Cd2Si2P3Bi (C2)

This crystal was derived from Cd2Si2P3As (C2) by replacing As by Bi.

How was it computed?
Our DFT code relaxed the cell in r2SCAN, with our DFT code's soft PAW datasets, plane waves to 500 eV, Gaussian smearing of 0.02 eV. That geometry also served for G0W0@HSE06 (VASP). A copy was also relaxed with PBEsol (our DFT code).

Computing times, on virtual CPUs of a shared AMD EPYC server
Method | k-points | One run
r2SCAN (our DFT code) | 5×5×5 | 77 s on 1 CPU
PBEsol (our DFT code) | 5×5×5 | 44 s on 1 CPU
r2SCAN+D3(BJ)-ATM (our DFT code) | 5×5×5 | 48 s on 1 CPU
TASK (GPAW) | 5×5×5 | not given
HSE06 (our DFT code) | 3×3×3 | 61 s on 1 CPU
HISS (our DFT code) | 3×3×3 | 78 s on 1 CPU
G0W0@HSE06 (VASP) | 2×2×2 | not given
evGW0@r2SCAN (VASP) | 2×2×2 | not given
One run is the wall time to compute the 8-atom cell from scratch, at fixed geometry with those k-points, plus any analysis of its bands, orbitals and charges, which differs between methods.

The G0W0@HSE06 gap is rough, as its basis and k-mesh aren't fully converged. Spin-orbit coupling is left out of the properties listed below, though the crystal holds Bi. The formation energy's elemental references include orthorhombic P.

What does the calculation predict?
Property | r2SCAN | G0W0@HSE06 | PBEsol
Band gap (eV) | 0.86 | 1.21 | 0.50
Formation energy (eV/atom) | −0.110 | n/a | −0.045
Volume per atom (Å³) | 23.78 | n/a | 23.36
Bulk modulus (GPa) | n/a | n/a | 68
Harmonic-mean electron mass (m_e) | 0.166 | n/a | 0.126
Harmonic-mean hole mass (m_e) | 0.17 | n/a | 0.14

In r2SCAN the gap is direct; the valence edge is mainly P p and Bi p. The self-consistent evGW0@r2SCAN in the program VASP gives a band gap of 1.10 eV.

What is known of its stability?
At 0 K, r2SCAN finds no imaginary vibration at the zone centre.

Where are the atoms?
The crystal is monoclinic (C2). Its primitive cell in extended XYZ format, in Å:
8
Lattice="6.1156 -2.917 0.0017 6.1156 2.917 0.0017 -2.7627 0 5.3315" pbc="T T T"
Si 6.63 -0.163 2.128
Si 2.839 -0.163 3.207
P 4.734 -1.286 2.667
P 2.207 1.335 1.588
P 7.261 1.335 3.747
Bi 6.116 1.282 0.002
Cd -0.651 0.113 4.58
Cd 10.12 0.113 0.755